Relaxed structures: TiCoGe

The outermost plane of Co on both faces of a (10-10) film of TiCoGe was replaced by Ni, Mo or Pd. The film has 18 atoms in its cell. They relaxed, at the in-plane lattice that an earlier step gave it.

A (10-10) film of TiCoGe, about 10 Å thick (on the ordered crystal's own axes), relaxed in PBEsol:
18
Lattice="3.9675 0 0 0 5.9617 0 0 0 22.1621" pbc="T T F"
Ge 0 4.41 6.464
Co 0 2.029 6.552
Ti 1.984 2.987 7.649
Ti 1.984 5.939 7.666
Ge 0 1.394 8.791
Co 0 4.924 8.801
Co 1.984 1.991 9.908
Ge 1.984 4.406 9.957
Ti 0 2.953 11.074
Ti 0 5.934 11.088
Ge 1.984 1.426 12.205
Co 1.984 4.972 12.254
Co 0 1.943 13.361
Ge 0 4.375 13.371
Ti 1.984 0.006 14.513
Ti 1.984 2.958 14.497
Co 0 5.01 15.61
Ge 0 1.429 15.698

A (10-10) film of TiCoGe, about 10 Å thick (on the ordered crystal's own axes), relaxed in r2SCAN:
18
Lattice="3.9675 0 0 0 5.9617 0 0 0 22.1621" pbc="T T F"
Ge 0 4.403 6.431
Co 0 1.999 6.519
Ti 1.984 2.991 7.631
Ti 1.984 5.938 7.612
Ge 0 1.386 8.774
Co 0 4.929 8.786
Co 1.984 2.013 9.9
Ge 1.984 4.417 9.949
Ti 0 2.958 11.074
Ti 0 5.939 11.088
Ge 1.984 1.436 12.213
Co 1.984 4.994 12.262
Co 0 1.948 13.376
Ge 0 4.367 13.388
Ti 1.984 0.01 14.531
Ti 1.984 2.957 14.55
Co 0 4.98 15.643
Ge 0 1.423 15.731

A (10-10) film of TiCoGe, about 10 Å thick (on the ordered crystal's own axes), with Ni for the outermost Co, relaxed in PBEsol:
18
Lattice="3.9675 0 0 0 5.9617 0 0 0 22.2345" pbc="T T F"
Ge 0 4.431 6.5
Ni 0 1.977 6.579
Ti 1.984 3.04 7.707
Ti 1.984 5.925 7.663
Ge 0 1.352 8.832
Co 0 4.89 8.848
Co 1.984 2.028 9.907
Ge 1.984 4.44 10.019
Ti 0 2.951 11.087
Ti 0 5.932 11.148
Ge 1.984 1.459 12.216
Co 1.984 5.009 12.328
Co 0 1.909 13.387
Ge 0 4.333 13.403
Ti 1.984 0.06 14.528
Ti 1.984 2.944 14.571
Ge 0 1.45 15.735
Ni 0 4.958 15.655

A (10-10) film of TiCoGe, about 10 Å thick (on the ordered crystal's own axes), with Ni for the outermost Co, relaxed in r2SCAN:
18
Lattice="3.9675 0 0 0 5.9617 0 0 0 22.2345" pbc="T T F"
Ge 0 4.427 6.465
Ni 0 1.947 6.55
Ti 1.984 5.928 7.609
Ti 1.984 3.041 7.684
Ge 0 1.346 8.816
Co 0 4.889 8.83
Co 1.984 2.052 9.898
Ge 1.984 4.449 10.009
Ti 0 2.955 11.088
Ti 0 5.936 11.147
Ge 1.984 1.469 12.226
Co 1.984 5.032 12.337
Co 0 1.908 13.405
Ge 0 4.326 13.419
Ti 1.984 0.06 14.551
Ti 1.984 2.947 14.625
Ni 0 4.928 15.684
Ge 0 1.446 15.769

A (10-10) film of TiCoGe, about 10 Å thick (on the ordered crystal's own axes), with Mo for the outermost Co, relaxed in PBEsol:
18
Lattice="3.9675 0 0 0 5.9617 0 0 0 22.2345" pbc="T T F"
Ge 0 4.369 6.43
Mo 0 1.437 6.476
Ti 1.984 0.019 7.586
Ti 1.984 2.939 7.628
Co 0 5.117 8.711
Ge 0 1.521 8.911
Ge 1.984 4.505 9.881
Co 1.984 2.075 10.058
Ti 0 3.091 11.08
Ti 0 0.11 11.154
Co 1.984 5.056 12.177
Ge 1.984 1.524 12.354
Ge 0 4.502 13.323
Co 0 2.136 13.523
Ti 1.984 3 14.649
Ti 1.984 5.92 14.606
Ge 0 1.388 15.804
Mo 0 4.418 15.759

A (10-10) film of TiCoGe, about 10 Å thick (on the ordered crystal's own axes), with Mo for the outermost Co, relaxed in r2SCAN:
18
Lattice="3.9675 0 0 0 5.9617 0 0 0 22.2345" pbc="T T F"
Mo 0 1.408 6.434
Ge 0 4.396 6.402
Ti 1.984 0.012 7.575
Ti 1.984 2.945 7.598
Co 0 5.127 8.706
Ge 0 1.521 8.888
Ge 1.984 4.496 9.88
Co 1.984 2.079 10.047
Ti 0 0.107 11.15
Ti 0 3.088 11.085
Co 1.984 5.059 12.187
Ge 1.984 1.515 12.354
Ge 0 4.502 13.347
Co 0 2.146 13.528
Ti 1.984 5.926 14.636
Ti 1.984 2.993 14.66
Ge 0 1.415 15.832
Mo 0 4.389 15.8

A (10-10) film of TiCoGe, about 10 Å thick (on the ordered crystal's own axes), with Pd for the outermost Co, relaxed in PBEsol:
18
Lattice="3.9675 0 0 0 5.9617 0 0 0 22.2345" pbc="T T F"
Pd 0 1.83 6.424
Ge 0 4.505 6.485
Ti 1.984 3.079 7.73
Ti 1.984 5.917 7.682
Ge 0 1.34 8.853
Co 0 4.902 8.855
Co 1.984 2.051 9.868
Ge 1.984 4.456 10.043
Ti 0 2.954 11.07
Ti 0 5.935 11.164
Ge 1.984 1.475 12.192
Co 1.984 5.032 12.367
Co 0 1.921 13.379
Ge 0 4.321 13.382
Ti 1.984 0.098 14.505
Ti 1.984 2.936 14.552
Ge 0 1.524 15.749
Pd 0 4.81 15.811

A (10-10) film of TiCoGe, about 10 Å thick (on the ordered crystal's own axes), with Pd for the outermost Co, relaxed in r2SCAN:
18
Lattice="3.9675 0 0 0 5.9617 0 0 0 22.2345" pbc="T T F"
Pd 0 1.808 6.378
Ge 0 4.506 6.454
Ti 1.984 3.077 7.705
Ti 1.984 5.911 7.652
Ge 0 1.341 8.837
Co 0 4.915 8.836
Co 1.984 2.068 9.855
Ge 1.984 4.454 10.034
Ti 0 2.954 11.075
Ti 0 5.935 11.16
Ge 1.984 1.473 12.2
Co 1.984 5.049 12.379
Co 0 1.934 13.398
Ge 0 4.321 13.398
Ti 1.984 0.096 14.529
Ti 1.984 2.93 14.583
Ge 0 1.525 15.781
Pd 0 4.789 15.856
